Magnetic moments of V3Co3C (Fd-3m)

The starting structure is that of Ta3Co3C (Fd-3m), with Ta replaced by V.

VASP relaxed the atoms and the lattice in PBE, with PBE PAW potentials (C, V_pv, Co), a 520 eV cutoff, Gaussian smearing of 0.1 eV and 4×4×4 k-points along the computed cell's own vectors. The spins are collinear and spin–orbit coupling is left out, so no moment has an orbital part. An atom's moment is the part within a sphere round it, so the atoms' moments needn't add up to the cell's.

Computing times, on virtual CPUs of a shared Intel Xeon server
Method | k-points | Work | Runs | Total CPU time
PBE (VASP) | 4×4×4 | 1 cell of 28 atoms, relaxed | 2 | 79 min
A total includes any relaxation, mostly from another method's geometry, and further runs for band edges, spin states, other properties or references, whose cells and meshes can differ.

The PBE formation energy is against the pure elements, each relaxed by the same method, and has no fitted corrections. In a test on known compounds, such values lay typically 0.05 eV per atom from measured enthalpies, and over 0.18 in one case of ten. It doesn't show whether the crystal is stable against other compounds.

The crystal is cubic, Fd-3m (No. 227, origin choice 1), with a = 10.690 Å. These and the sites are of the conventional cell, and the computed one has 28 atoms.

Element | Site | Position | Spin moment in PBE (μB)
C | 16c | 0.1250, 0.1250, 0.1250 | 0.00
V | 48f | 0, 0, 0.1941 | 0.00
Co | 16d | 0.1250, 0.1250, 0.6250 | 0.00
Co | 32e | 0.0835, 0.0835, 0.4165 | 0.00

Net spin moment of the 28-atom cell: PBE gives 0.01 μB
Formation energy: PBE gives −0.249 eV/atom
Volume: PBE gives 10.91 Å³ per atom

In PBE the state given has no atom with a moment of 0.1 μB or more, and no gap or one of under 0.1 eV. Its spins started with sizes of 2.5 μB on V and 2.5 μB on Co. The crystal was relaxed from a start with parallel spins. No antiparallel start was tried, and one might keep its moments. The relaxation kept the symmetry of the atoms and their starting spins. Any distortions of under 0.02 Å were then averaged out.